Crystal record: In3Ga3Sb2As2P2 (Cm)

This crystal was modelled from InGaP2 (Cm; itself made from InP by substitution) by replacing 33.3% of the P by Sb in an ordered pattern, then replacing 50% of the P by As in an ordered pattern.

The geometry is from r2SCAN (our DFT code, 500 eV cutoff) under symmetry constraints. Values from the hybrid HSE06 (our DFT code) and PBEsol (our DFT code) follow a separate relaxation.

Computing times, on virtual CPUs of a shared Intel Xeon server
Method | k-points | One run
r2SCAN (our DFT code) | 6×6×3 | 3.2 min on 2 CPUs
PBEsol (our DFT code) | 6×6×3 | 3.7 min on 1 CPU
MS1 (VASP) | 6×6×3 | not given
r2SCAN+D3(BJ)-ATM (our DFT code) | 6×6×3 | 3.1 min on 1 CPU
HSE06 (our DFT code) | 4×4×2 | 3.9 min on 2 CPUs
HSE12 (our DFT code) | 4×4×2 | 4.3 min on 2 CPUs
One run is the wall time to compute the 12-atom cell from scratch, at fixed geometry with those k-points, plus any analysis of its bands, orbitals and charges, which differs between methods. Semilocal runs correct the energies, forces and stresses of HSE06 (our DFT code) and HSE12 (our DFT code) for a coarse k-mesh, and a single run's time leaves them out.

Spin-orbit coupling is left out of the properties listed below, though the crystal holds Sb. The formation energy's elemental references include orthorhombic P. The HSE06 k-mesh is coarse, which can put its gap about 0.1 eV off.

Property | r2SCAN | HSE06 | PBEsol
Band gap (eV) | 0.25 | 0.59 | 0.00
Formation energy (eV/atom) | −0.309 | −0.301 | −0.167
Volume per atom (Å³) | 26.52 | 26.55 | 26.21
Bulk modulus (GPa) | n/a | n/a | 58

The r2SCAN gap is so narrow that the bands may be crossed or inverted. The hybrid HSE12 in our DFT code disagrees on the band gap, giving 0.87 eV.

At 0 K, r2SCAN finds no imaginary vibration at the zone centre.

data_In3Ga3Sb2As2P2
_symmetry_space_group_name_H-M 'Cm'
_symmetry_Int_Tables_number 8
_cell_length_a 15.736
_cell_length_b 4.211
_cell_length_c 9.974
_cell_angle_alpha 90
_cell_angle_beta 105.62
_cell_angle_gamma 90
loop_
_atom_site_label
_atom_site_fract_x
_atom_site_fract_y
_atom_site_fract_z
Sb1 0.1442 0 0.1655
As1 0.4285 0 0.246
As2 0.4746 0 0.8558
P1 0.773 0 0.8891
P2 0.8338 0 0.5219
Sb2 0.0955 0 0.5656
Ga1 0.5402 0 0.112
Ga2 0.8879 0 0.7717
Ga3 0.9396 0 0.3882
In1 0.2839 0 0.0378
In2 0.6108 0 0.7469
In3 0.238 0 0.4497